Relaxed structures: NbW4MoC6

In NbW4MoC6, every Mo atom was replaced by Ti, V or Ru. Each began in the structure of NbW4MoC6, and the atoms and the lattice relaxed within its symmetry.

NbW4MoC6 (P-6m2), relaxed in AM05 (VASP):
{"group": "P-6m2", "cell": {"a": 2.91, "c": 16.978}, "sites": [["C", "2i", "2/3", "1/3", 0.0824], ["C", "2i", "2/3", "1/3", 0.2478], ["C", "2i", "2/3", "1/3", 0.4119], ["Mo", "1a", 0, 0, 0], ["Nb", "1b", 0, 0, 0.5], ["W", "2g", 0, 0, 0.1655], ["W", "2g", 0, 0, 0.3319]]}

NbW4MoC6 (P-6m2), relaxed in revTPSS (VASP):
{"group": "P-6m2", "cell": {"a": 2.919, "c": 17.083}, "sites": [["C", "2i", "2/3", "1/3", 0.0827], ["C", "2i", "2/3", "1/3", 0.2474], ["C", "2i", "2/3", "1/3", 0.4108], ["Mo", "1a", 0, 0, 0], ["Nb", "1b", 0, 0, 0.5], ["W", "2g", 0, 0, 0.1654], ["W", "2g", 0, 0, 0.3312]]}

NbW4TiC6 (P-6m2), spin-polarized, relaxed in PBEsol (our DFT code):
{"group": "P-6m2", "cell": {"a": 2.929, "c": 16.914}, "sites": [["C", "2i", "2/3", "1/3", 0.085], ["C", "2i", "2/3", "1/3", 0.2481], ["C", "2i", "2/3", "1/3", 0.4116], ["Nb", "1b", 0, 0, 0.5], ["Ti", "1a", 0, 0, 0], ["W", "2g", 0, 0, 0.164], ["W", "2g", 0, 0, 0.3312]]}

NbW4TiC6 (P-6m2), spin-polarized, relaxed in AM05 (VASP):
{"group": "P-6m2", "cell": {"a": 2.925, "c": 16.9}, "sites": [["C", "2i", "2/3", "1/3", 0.085], ["C", "2i", "2/3", "1/3", 0.2481], ["C", "2i", "2/3", "1/3", 0.4118], ["Nb", "1b", 0, 0, 0.5], ["Ti", "1a", 0, 0, 0], ["W", "2g", 0, 0, 0.1641], ["W", "2g", 0, 0, 0.3312]]}

NbW4TiC6 (P-6m2), spin-polarized, relaxed in revTPSS (VASP):
{"group": "P-6m2", "cell": {"a": 2.932, "c": 17.012}, "sites": [["C", "2i", "2/3", "1/3", 0.0852], ["C", "2i", "2/3", "1/3", 0.2478], ["C", "2i", "2/3", "1/3", 0.4107], ["Nb", "1b", 0, 0, 0.5], ["Ti", "1a", 0, 0, 0], ["W", "2g", 0, 0, 0.1643], ["W", "2g", 0, 0, 0.3307]]}

NbW4VC6 (P-6m2), relaxed in PBEsol (our DFT code):
{"group": "P-6m2", "cell": {"a": 2.907, "c": 16.817}, "sites": [["C", "2i", "2/3", "1/3", 0.0794], ["C", "2i", "2/3", "1/3", 0.2455], ["C", "2i", "2/3", "1/3", 0.4109], ["Nb", "1b", 0, 0, 0.5], ["V", "1a", 0, 0, 0], ["W", "2g", 0, 0, 0.1614], ["W", "2g", 0, 0, 0.3299]]}

NbW4VC6 (P-6m2), relaxed in AM05 (VASP):
{"group": "P-6m2", "cell": {"a": 2.903, "c": 16.804}, "sites": [["C", "2i", "2/3", "1/3", 0.0794], ["C", "2i", "2/3", "1/3", 0.2456], ["C", "2i", "2/3", "1/3", 0.4111], ["Nb", "1b", 0, 0, 0.5], ["V", "1a", 0, 0, 0], ["W", "2g", 0, 0, 0.1614], ["W", "2g", 0, 0, 0.3299]]}

NbW4VC6 (P-6m2), relaxed in revTPSS (VASP):
{"group": "P-6m2", "cell": {"a": 2.911, "c": 16.916}, "sites": [["C", "2i", "2/3", "1/3", 0.0796], ["C", "2i", "2/3", "1/3", 0.2452], ["C", "2i", "2/3", "1/3", 0.41], ["Nb", "1b", 0, 0, 0.5], ["V", "1a", 0, 0, 0], ["W", "2g", 0, 0, 0.1615], ["W", "2g", 0, 0, 0.3293]]}

NbW4RuC6 (P-6m2), relaxed in PBEsol (our DFT code):
{"group": "P-6m2", "cell": {"a": 2.914, "c": 16.86}, "sites": [["C", "2i", "2/3", "1/3", 0.0808], ["C", "2i", "2/3", "1/3", 0.2452], ["C", "2i", "2/3", "1/3", 0.4106], ["Nb", "1b", 0, 0, 0.5], ["Ru", "1a", 0, 0, 0], ["W", "2g", 0, 0, 0.1623], ["W", "2g", 0, 0, 0.3304]]}

NbW4RuC6 (P-6m2), relaxed in AM05 (VASP):
{"group": "P-6m2", "cell": {"a": 2.91, "c": 16.842}, "sites": [["C", "2i", "2/3", "1/3", 0.0806], ["C", "2i", "2/3", "1/3", 0.2452], ["C", "2i", "2/3", "1/3", 0.4108], ["Nb", "1b", 0, 0, 0.5], ["Ru", "1a", 0, 0, 0], ["W", "2g", 0, 0, 0.1623], ["W", "2g", 0, 0, 0.3305]]}

NbW4RuC6 (P-6m2), relaxed in revTPSS (VASP):
{"group": "P-6m2", "cell": {"a": 2.917, "c": 16.942}, "sites": [["C", "2i", "2/3", "1/3", 0.0807], ["C", "2i", "2/3", "1/3", 0.2447], ["C", "2i", "2/3", "1/3", 0.4096], ["Nb", "1b", 0, 0, 0.5], ["Ru", "1a", 0, 0, 0], ["W", "2g", 0, 0, 0.1621], ["W", "2g", 0, 0, 0.3297]]}
